PtAgPb (Imma)

PtAgPb was modelled from PtCdPb (Imma; itself made from Au2Bi by substitution) by replacing Cd by Al, then replacing Al by Ag.

LDA: plane-wave DFT (VASP), gave the structure
PET-OMAD-S: machine-learned potential, relaxed for itself

Computing times, on virtual CPUs of a shared server
Method | k-points | One run
LDA (VASP) | 8×8×8 | 4.3 min on 1 CPU
PET-OMAD-S | n/a | 1.8 s on 1 CPU
One run is the wall time to compute the 6-atom cell from scratch, at fixed geometry with those k-points, plus any analysis of its bands, orbitals and charges, which differs between methods.

The cell's proportions changed by 24% as it relaxed. A machine-learned potential finds that this structure, once disturbed, distorts and gains at least 19 meV per atom. Relaxed with LDA (GPAW) in place of LDA (VASP), this cell has proportions that differ by 3%, so its geometry is uncertain. The density of states is a broadened average over interpolated bands, and can be 20% or more from the value at the Fermi level itself.

data_PtAgPb
_symmetry_space_group_name_H-M 'Imma'
_symmetry_Int_Tables_number 74
_cell_length_a 5.532
_cell_length_b 5.549
_cell_length_c 7.488
_cell_angle_alpha 90
_cell_angle_beta 90
_cell_angle_gamma 90
loop_
_atom_site_label
_atom_site_fract_x
_atom_site_fract_y
_atom_site_fract_z
Ag1 0 0 0
Pt1 0.25 0.25 0.25
Pb1 0 0.25 0.6124

Property | Method and value
Formation energy (eV/atom) | LDA gives 0.020, PET-OMAD-S gives 0.011
Volume per atom (Å³) | LDA gives 19.16, PET-OMAD-S gives 19.73
Bulk modulus (GPa) | PET-OMAD-S gives 95
Density of states at E_F (states/eV per atom) | LDA gives 0.66

It has no band gap in LDA.

At 0 K, PET-OMAD-S finds it unstable, with imaginary vibration at the zone centre (down to 51i cm⁻¹).